Relaxed structures: Pt4Sn

In Pt4Sn, every Sn atom was replaced by Si, Sb or Pb. Each began in the structure of Pt4Sn, and the atoms and the lattice relaxed within its symmetry.

Pt4Sn (I4/m), relaxed in LDA (VASP):
{"group": "I4/m", "cell": {"a": 6.237, "c": 4.038}, "sites": [["Pt", "8h", 0.0978, 0.6973, 0.5], ["Sn", "2a", 0, 0, 0]]}

Pt4Sn (I4/m), relaxed in LAK (VASP):
{"group": "I4/m", "cell": {"a": 6.329, "c": 4.224}, "sites": [["Pt", "8h", 0.1044, 0.6954, 0.5], ["Sn", "2a", 0, 0, 0]]}

Pt4Sn (I4/m), relaxed in TM (VASP):
{"group": "I4/m", "cell": {"a": 6.265, "c": 4.061}, "sites": [["Pt", "8h", 0.0982, 0.6974, 0.5], ["Sn", "2a", 0, 0, 0]]}

Pt4Sn (I4/m), relaxed in HSE12s (our DFT code):
{"group": "I4/m", "cell": {"a": 6.252, "c": 4.078}, "sites": [["Pt", "8h", 0.0992, 0.6978, 0.5], ["Sn", "2a", 0, 0, 0]]}

Pt4Sn (I4/m), relaxed in HSE06 (our DFT code):
{"group": "I4/m", "cell": {"a": 6.268, "c": 4.081}, "sites": [["Pt", "8h", 0.0989, 0.6977, 0.5], ["Sn", "2a", 0, 0, 0]]}

Pt4Sn (I4/m), relaxed in vdW-DF-cx (SIESTA):
{"group": "I4/m", "cell": {"a": 6.29, "c": 4.088}, "sites": [["Pt", "8h", 0.0975, 0.6961, 0.5], ["Sn", "2a", 0, 0, 0]]}

Pt4Si (I4/m), unstable to distortion according to a learned potential, relaxed in PBEsol (our DFT code):
{"group": "I4/m", "cell": {"a": 5.824, "c": 4.392}, "sites": [["Pt", "8h", 0.1323, 0.6856, 0.5], ["Si", "2a", 0, 0, 0]]}

Pt4Si (I4/m), unstable to distortion according to a learned potential, relaxed in LDA (VASP):
{"group": "I4/m", "cell": {"a": 5.808, "c": 4.364}, "sites": [["Pt", "8h", 0.1314, 0.6859, 0.5], ["Si", "2a", 0, 0, 0]]}

Pt4Si (I4/m), unstable to distortion according to a learned potential, relaxed in LAK (VASP):
{"group": "I4/m", "cell": {"a": 5.893, "c": 4.654}, "sites": [["Pt", "8h", 0.1469, 0.6787, 0.5], ["Si", "2a", 0, 0, 0]]}

Pt4Si (I4/m), unstable to distortion according to a learned potential, relaxed in TM (VASP):
{"group": "I4/m", "cell": {"a": 5.831, "c": 4.367}, "sites": [["Pt", "8h", 0.1303, 0.687, 0.5], ["Si", "2a", 0, 0, 0]]}

Pt4Si (I4/m), unstable to distortion according to a learned potential, relaxed in HSE06 (our DFT code):
{"group": "I4/m", "cell": {"a": 5.796, "c": 4.506}, "sites": [["Pt", "8h", 0.1386, 0.6831, 0.5], ["Si", "2a", 0, 0, 0]]}

Pt4Sb (I4/m), unstable to distortion according to a learned potential, relaxed in PBEsol (our DFT code):
{"group": "I4/m", "cell": {"a": 6.184, "c": 4.229}, "sites": [["Pt", "8h", 0.1062, 0.6927, 0.5], ["Sb", "2a", 0, 0, 0]]}

Pt4Sb (I4/m), unstable to distortion according to a learned potential, relaxed in LDA (VASP):
{"group": "I4/m", "cell": {"a": 6.157, "c": 4.211}, "sites": [["Pt", "8h", 0.1059, 0.6928, 0.5], ["Sb", "2a", 0, 0, 0]]}

Pt4Sb (I4/m), unstable to distortion according to a learned potential, relaxed in LAK (VASP):
{"group": "I4/m", "cell": {"a": 6.234, "c": 4.461}, "sites": [["Pt", "8h", 0.117, 0.6897, 0.5], ["Sb", "2a", 0, 0, 0]]}

Pt4Sb (I4/m), unstable to distortion according to a learned potential, relaxed in TM (VASP):
{"group": "I4/m", "cell": {"a": 6.175, "c": 4.218}, "sites": [["Pt", "8h", 0.1063, 0.6941, 0.5], ["Sb", "2a", 0, 0, 0]]}

Pt4Sb (I4/m), unstable to distortion according to a learned potential, relaxed in HSE06 (our DFT code):
{"group": "I4/m", "cell": {"a": 6.124, "c": 4.34}, "sites": [["Pt", "8h", 0.1124, 0.6925, 0.5], ["Sb", "2a", 0, 0, 0]]}

Pt4Pb (I4/m), unstable to distortion according to a learned potential, relaxed in PBEsol (our DFT code):
{"group": "I4/m", "cell": {"a": 6.33, "c": 4.125}, "sites": [["Pb", "2a", 0, 0, 0], ["Pt", "8h", 0.0933, 0.6949, 0.5]]}

Pt4Pb (I4/m), unstable to distortion according to a learned potential, relaxed in LDA (VASP):
{"group": "I4/m", "cell": {"a": 6.298, "c": 4.105}, "sites": [["Pb", "2a", 0, 0, 0], ["Pt", "8h", 0.0939, 0.695, 0.5]]}

Pt4Pb (I4/m), unstable to distortion according to a learned potential, relaxed in LAK (VASP):
{"group": "I4/m", "cell": {"a": 6.429, "c": 4.332}, "sites": [["Pb", "2a", 0, 0, 0], ["Pt", "8h", 0.095, 0.6928, 0.5]]}

Pt4Pb (I4/m), unstable to distortion according to a learned potential, relaxed in TM (VASP):
{"group": "I4/m", "cell": {"a": 6.334, "c": 4.124}, "sites": [["Pb", "2a", 0, 0, 0], ["Pt", "8h", 0.0942, 0.6952, 0.5]]}

Pt4Pb (I4/m), unstable to distortion according to a learned potential, relaxed in HSE12s (our DFT code):
{"group": "I4/m", "cell": {"a": 6.3, "c": 4.165}, "sites": [["Pb", "2a", 0, 0, 0], ["Pt", "8h", 0.0964, 0.6955, 0.5]]}

Pt4Pb (I4/m), unstable to distortion according to a learned potential, relaxed in HSE06 (our DFT code):
{"group": "I4/m", "cell": {"a": 6.32, "c": 4.163}, "sites": [["Pb", "2a", 0, 0, 0], ["Pt", "8h", 0.0959, 0.6953, 0.5]]}

Pt4Pb (I4/m), unstable to distortion according to a learned potential, relaxed in vdW-DF-cx (SIESTA):
{"group": "I4/m", "cell": {"a": 6.375, "c": 4.155}, "sites": [["Pb", "2a", 0, 0, 0], ["Pt", "8h", 0.0909, 0.6936, 0.5]]}
